Relaxed structures: CsYSe2

In CsYSe2, every Y atom was replaced by La or Lu. Each began in the structure of CsYSe2, and the atoms and the lattice relaxed within its symmetry.

CsYSe2 (P-3m1), relaxed in r2SCAN (VASP):
{"group": "P-3m1", "cell": {"a": 4.223, "c": 8.532}, "sites": [["Cs", "1a", 0, 0, 0], ["Se", "2d", "1/3", "2/3", 0.3159], ["Y", "1b", 0, 0, 0.5]]}

CsYSe2 (P-3m1), relaxed in PBEsol (VASP):
{"group": "P-3m1", "cell": {"a": 4.17, "c": 8.403}, "sites": [["Cs", "1a", 0, 0, 0], ["Se", "2d", "1/3", "2/3", 0.3138], ["Y", "1b", 0, 0, 0.5]]}

CsYSe2 (P-3m1), relaxed in LDA (GPAW):
{"group": "P-3m1", "cell": {"a": 4.114, "c": 8.302}, "sites": [["Cs", "1a", 0, 0, 0], ["Se", "2d", "1/3", "2/3", 0.3126], ["Y", "1b", 0, 0, 0.5]]}

CsYSe2 (P-3m1), relaxed in MS0 (VASP):
{"group": "P-3m1", "cell": {"a": 4.247, "c": 8.541}, "sites": [["Cs", "1a", 0, 0, 0], ["Se", "2d", "1/3", "2/3", 0.3164], ["Y", "1b", 0, 0, 0.5]]}

CsYSe2 (P-3m1), relaxed in vdW-DF2 (SIESTA):
{"group": "P-3m1", "cell": {"a": 4.327, "c": 8.65}, "sites": [["Cs", "1a", 0, 0, 0], ["Se", "2d", "1/3", "2/3", 0.3147], ["Y", "1b", 0, 0, 0.5]]}

CsLaSe2 (P-3m1), relaxed in PBEsol (VASP):
{"group": "P-3m1", "cell": {"a": 4.399, "c": 8.425}, "sites": [["Cs", "1a", 0, 0, 0], ["La", "1b", 0, 0, 0.5], ["Se", "2d", "1/3", "2/3", 0.3085]]}

CsLaSe2 (P-3m1), relaxed in LDA (GPAW):
{"group": "P-3m1", "cell": {"a": 4.353, "c": 8.305}, "sites": [["Cs", "1a", 0, 0, 0], ["La", "1b", 0, 0, 0.5], ["Se", "2d", "1/3", "2/3", 0.3065]]}

CsLaSe2 (P-3m1), relaxed in MS0 (VASP):
{"group": "P-3m1", "cell": {"a": 4.463, "c": 8.587}, "sites": [["Cs", "1a", 0, 0, 0], ["La", "1b", 0, 0, 0.5], ["Se", "2d", "1/3", "2/3", 0.3105]]}

CsLaSe2 (P-3m1), relaxed in vdW-DF2 (SIESTA):
{"group": "P-3m1", "cell": {"a": 4.562, "c": 8.728}, "sites": [["Cs", "1a", 0, 0, 0], ["La", "1b", 0, 0, 0.5], ["Se", "2d", "1/3", "2/3", 0.3063]]}

CsLuSe2 (P-3m1), relaxed in r2SCAN (VASP):
{"group": "P-3m1", "cell": {"a": 4.147, "c": 8.497}, "sites": [["Cs", "1a", 0, 0, 0], ["Lu", "1b", 0, 0, 0.5], ["Se", "2d", "1/3", "2/3", 0.3187]]}

CsLuSe2 (P-3m1), relaxed in PBEsol (VASP):
{"group": "P-3m1", "cell": {"a": 4.098, "c": 8.374}, "sites": [["Cs", "1a", 0, 0, 0], ["Lu", "1b", 0, 0, 0.5], ["Se", "2d", "1/3", "2/3", 0.3164]]}

CsLuSe2 (P-3m1), relaxed in LDA (GPAW):
{"group": "P-3m1", "cell": {"a": 4.037, "c": 8.277}, "sites": [["Cs", "1a", 0, 0, 0], ["Lu", "1b", 0, 0, 0.5], ["Se", "2d", "1/3", "2/3", 0.3156]]}

CsLuSe2 (P-3m1), relaxed in MS0 (VASP):
{"group": "P-3m1", "cell": {"a": 4.159, "c": 8.492}, "sites": [["Cs", "1a", 0, 0, 0], ["Lu", "1b", 0, 0, 0.5], ["Se", "2d", "1/3", "2/3", 0.3206]]}

CsLuSe2 (P-3m1), relaxed in vdW-DF2 (SIESTA):
{"group": "P-3m1", "cell": {"a": 4.27, "c": 8.63}, "sites": [["Cs", "1a", 0, 0, 0], ["Lu", "1b", 0, 0, 0.5], ["Se", "2d", "1/3", "2/3", 0.3171]]}

CsLaSe2 (P-3m1), held on the lattice of CsYSe2, relaxed in r2SCAN (VASP):
{"group": "P-3m1", "cell": {"a": 4.223, "c": 8.532}, "sites": [["Cs", "1a", 0, 0, 0], ["La", "1b", 0, 0, 0.5], ["Se", "2d", "1/3", "2/3", 0.3008]]}

CsLaSe2 (P-3m1), held on the lattice of CsYSe2, relaxed in PBEsol (VASP):
{"group": "P-3m1", "cell": {"a": 4.17, "c": 8.403}, "sites": [["Cs", "1a", 0, 0, 0], ["La", "1b", 0, 0, 0.5], ["Se", "2d", "1/3", "2/3", 0.2989]]}

CsLaSe2 (P-3m1), held on the lattice of CsYSe2, relaxed in LDA (GPAW):
{"group": "P-3m1", "cell": {"a": 4.114, "c": 8.303}, "sites": [["Cs", "1a", 0, 0, 0], ["La", "1b", 0, 0, 0.5], ["Se", "2d", "1/3", "2/3", 0.2967]]}

CsLaSe2 (P-3m1), held on the lattice of CsYSe2, relaxed in MS0 (VASP):
{"group": "P-3m1", "cell": {"a": 4.247, "c": 8.541}, "sites": [["Cs", "1a", 0, 0, 0], ["La", "1b", 0, 0, 0.5], ["Se", "2d", "1/3", "2/3", 0.3022]]}

CsLaSe2 (P-3m1), held on the lattice of CsYSe2, relaxed in vdW-DF2 (SIESTA):
{"group": "P-3m1", "cell": {"a": 4.327, "c": 8.65}, "sites": [["Cs", "1a", 0, 0, 0], ["La", "1b", 0, 0, 0.5], ["Se", "2d", "1/3", "2/3", 0.2982]]}
